Relaxed structures: Mg2HfPt3

One point defect at a time was put into Mg2HfPt3: Mg vacancy (next to 3 Hf, 3 Mg and 8 Pt); Pt-on-Hf antisite. The perfect cell has 36 atoms. Its lattice was held, and the atoms relaxed.

Mg2HfPt3 (P-3m1), relaxed in PBEsol:
{"group": "P-3m1", "cell": {"a": 4.54, "c": 11.049}, "sites": [["Hf", "2d", "1/3", "2/3", 0.6693], ["Mg", "1a", 0, 0, 0], ["Mg", "1b", 0, 0, 0.5], ["Mg", "2d", "1/3", "2/3", 0.1588], ["Pt", "2c", 0, 0, 0.2512], ["Pt", "2d", "1/3", "2/3", 0.4128], ["Pt", "2d", "1/3", "2/3", 0.9128]]}

A neutral Mg vacancy (next to 3 Hf, 3 Mg and 8 Pt) in Mg2HfPt3 (P-3m1), 36-atom cell, relaxed in r2SCAN:
{"group": "P31m", "cell": {"a": 7.896, "c": 11.094}, "sites": [["Hf", "1a", 0, 0, 0.3074], ["Hf", "2b", "1/3", "2/3", 0.3385], ["Hf", "3c", 0, 0.3083, 0.6731], ["Mg", "2b", "1/3", "2/3", 0.8489], ["Mg", "3c", 0, 0.3307, 0.1561], ["Mg", "3c", 0, 0.6558, 0.5035], ["Mg", "3c", 0, 0.6566, 0.9994], ["Pt", "1a", 0, 0, 0.0619], ["Pt", "1a", 0, 0, 0.5518], ["Pt", "2b", "1/3", "2/3", 0.0952], ["Pt", "2b", "1/3", "2/3", 0.5985], ["Pt", "3c", 0, 0.3131, 0.9118], ["Pt", "3c", 0, 0.3255, 0.4102], ["Pt", "3c", 0, 0.6482, 0.7521], ["Pt", "3c", 0, 0.659, 0.2522]]}

A neutral Mg vacancy (next to 3 Hf, 3 Mg and 8 Pt) in Mg2HfPt3 (P-3m1), 36-atom cell, relaxed in PBEsol:
{"group": "P31m", "cell": {"a": 7.863, "c": 11.049}, "sites": [["Hf", "1a", 0, 0, 0.3044], ["Hf", "2b", "1/3", "2/3", 0.3403], ["Hf", "3c", 0, 0.3068, 0.6723], ["Mg", "2b", "1/3", "2/3", 0.8497], ["Mg", "3c", 0, 0.3298, 0.1559], ["Mg", "3c", 0, 0.6543, 0.9999], ["Mg", "3c", 0, 0.6547, 0.5039], ["Pt", "1a", 0, 0, 0.0579], ["Pt", "1a", 0, 0, 0.5494], ["Pt", "2b", "1/3", "2/3", 0.097], ["Pt", "2b", "1/3", "2/3", 0.5999], ["Pt", "3c", 0, 0.3088, 0.9106], ["Pt", "3c", 0, 0.3235, 0.4098], ["Pt", "3c", 0, 0.648, 0.7524], ["Pt", "3c", 0, 0.658, 0.253]]}

A neutral Pt-on-Hf antisite in Mg2HfPt3 (P-3m1), 36-atom cell, relaxed in r2SCAN:
{"group": "P31m", "cell": {"a": 7.896, "c": 11.094}, "sites": [["Hf", "2b", "1/3", "2/3", 0.3242], ["Hf", "3c", 0, 0.3395, 0.6667], ["Mg", "1a", 0, 0, 0.8569], ["Mg", "2b", "1/3", "2/3", 0.8369], ["Mg", "3c", 0, 0.3358, 0.1598], ["Mg", "3c", 0, 0.6725, 0.001], ["Mg", "3c", 0, 0.6896, 0.4928], ["Pt", "1a", 0, 0, 0.1051], ["Pt", "1a", 0, 0, 0.3583], ["Pt", "1a", 0, 0, 0.6137], ["Pt", "2b", "1/3", "2/3", 0.0813], ["Pt", "2b", "1/3", "2/3", 0.5803], ["Pt", "3c", 0, 0.3423, 0.9117], ["Pt", "3c", 0, 0.3552, 0.4114], ["Pt", "3c", 0, 0.6696, 0.7484], ["Pt", "3c", 0, 0.6744, 0.2483]]}

A neutral Pt-on-Hf antisite in Mg2HfPt3 (P-3m1), 36-atom cell, relaxed in PBEsol:
{"group": "P31m", "cell": {"a": 7.863, "c": 11.049}, "sites": [["Hf", "2b", "1/3", "2/3", 0.324], ["Hf", "3c", 0, 0.3395, 0.6664], ["Mg", "1a", 0, 0, 0.8569], ["Mg", "2b", "1/3", "2/3", 0.8358], ["Mg", "3c", 0, 0.3366, 0.1599], ["Mg", "3c", 0, 0.6732, 0.0013], ["Mg", "3c", 0, 0.6876, 0.4939], ["Pt", "1a", 0, 0, 0.1068], ["Pt", "1a", 0, 0, 0.3583], ["Pt", "1a", 0, 0, 0.6126], ["Pt", "2b", "1/3", "2/3", 0.0808], ["Pt", "2b", "1/3", "2/3", 0.5794], ["Pt", "3c", 0, 0.3428, 0.9113], ["Pt", "3c", 0, 0.3527, 0.4109], ["Pt", "3c", 0, 0.6703, 0.7485], ["Pt", "3c", 0, 0.6754, 0.2496]]}
